Relaxed structures: Al2AsP

One point defect at a time was put into Al2AsP: As vacancy; Al-on-As antisite. The perfect cell has 32 atoms. Its lattice was held, and the atoms relaxed.

A neutral Al-on-As antisite in Al2AsP (P-4m2), 32-atom cell, spin-polarized, relaxed in PBE (GPAW):
{"group": "I-42m", "cell": {"a": 11.245, "c": 11.241}, "sites": [["Al", "2a", 0, 0, 0], ["Al", "8i", 0.1243, 0.1243, 0.8554], ["Al", "8i", 0.1273, 0.1273, 0.3743], ["Al", "16j", 0.1224, 0.3732, 0.1278], ["As", "2b", 0, 0, 0.5], ["As", "4c", 0, 0.5, 0], ["As", "8i", 0.2445, 0.2445, 0.999], ["P", "16j", 0.0011, 0.2532, 0.2565]]}
